Crystal record: TlCoO2 (Pna21)

The starting structure is that of NaGaO2 (Pna21), with Ga replaced by Co, and Na replaced by Tl.

VASP relaxed the atoms and the lattice in PBE+U, with PBE PAW potentials (O, Co, Tl_d), a 520 eV cutoff, Gaussian smearing of 0.05 eV, U = 3.32 eV on Co d and 4×3×4 k-points along the computed cell's own vectors. r2SCAN was run once at that geometry, with no U, from the same starting spins. The spins are collinear and spin–orbit coupling is left out, so no moment has an orbital part. An atom's moment is the part within a sphere round it, so the atoms' moments needn't add up to the cell's. In a test, such moments on V to Ni lay typically 0.2 to 0.4 μB from measured ordered moments. In a test, a search of spin orders like the one below ended with antiparallel spins for three in four known antiferromagnets, and with parallel ones for seven in eight ferromagnets.

Computing times, on virtual CPUs of a shared server
Method | k-points | Work | Runs | Total CPU time
PBE+U (VASP) | 4×3×4 | 1 cell of 16 atoms, relaxed | 18 | 5.7 h
r2SCAN (VASP) | 4×3×4 | 1 cell of 16 atoms, fixed geometry | 1 | 56 min
A total includes any relaxation, mostly from another method's geometry, and further runs for band edges, spin states, other properties or references, whose cells and meshes can differ.

A machine-learned potential finds that the relaxed structure, once disturbed, distorts and gains about 22 meV per atom or more. In a metal, r2SCAN tends to overstate moments. The PBE+U formation energy is against the pure elements, each relaxed by the same method but with no U on Co. It includes the fitted corrections of Wang et al. (2021) that the Materials Project uses: −0.687 eV for each O and −1.638 eV for each Co. In a test on known compounds, such values lay typically 0.05 eV per atom from measured enthalpies, and over 0.18 in one case of ten. It doesn't show whether the crystal is stable against other compounds.

The crystal is orthorhombic (Pna21). Its 16-atom cell in JSON:
{"lattice_angstrom": [[5.9943, 0.0, 0.0], [0.0, 7.2786, 0.0], [0.0, 0.0, 5.8171]], "species": ["O", "O", "O", "O", "O", "O", "O", "O", "Co", "Co", "Co", "Co", "Tl", "Tl", "Tl", "Tl"], "fractional": [[0.4512, 0.5854, 0.1683], [0.5488, 0.4146, 0.6683], [0.0488, 0.0854, 0.6683], [0.9512, 0.9146, 0.1683], [0.8843, 0.3404, 0.0762], [0.3843, 0.1596, 0.0762], [0.6157, 0.8404, 0.5762], [0.1157, 0.6596, 0.5762], [0.0686, 0.1269, 0.0027], [0.9314, 0.8731, 0.5027], [0.4314, 0.6269, 0.5027], [0.5686, 0.3731, 0.0027], [0.0881, 0.6276, 0.0023], [0.4119, 0.1276, 0.5023], [0.9119, 0.3724, 0.5023], [0.5881, 0.8724, 0.0023]]}

Spin moments in μB, in the same order of atoms:
PBE+U: 0.00 0.00 0.00 0.00 −0.01 0.01 −0.01 0.01 2.63 −2.63 2.63 −2.63 0.00 0.00 0.00 0.00
r2SCAN: 0.00 0.00 0.00 0.00 0.01 −0.01 0.01 −0.01 −2.63 2.63 −2.63 2.63 −0.01 −0.01 0.01 0.01

Net spin moment of the 16-atom cell: PBE+U gives 0.00 μB, r2SCAN gives 0.02 μB
Formation energy: PBE+U gives −1.059 eV/atom
Volume: PBE+U gives 15.86 Å³ per atom

In PBE+U the state given has antiparallel spins that cancel, and no gap or one of under 0.1 eV. Its spins started with sizes of 0.6 μB on Co. The crystal was first relaxed from a start with parallel spins, and two other patterns of signs were then tried at that geometry. The lower lay 63 meV per atom of Co below the first state, so it was relaxed in its turn and is the one given. The first had parallel spins, with a net moment of 12.14 μB for this cell. An order that wasn't tried may lie lower. The relaxation kept the symmetry of the atoms and their starting spins. Any distortions of under 0.02 Å were then averaged out.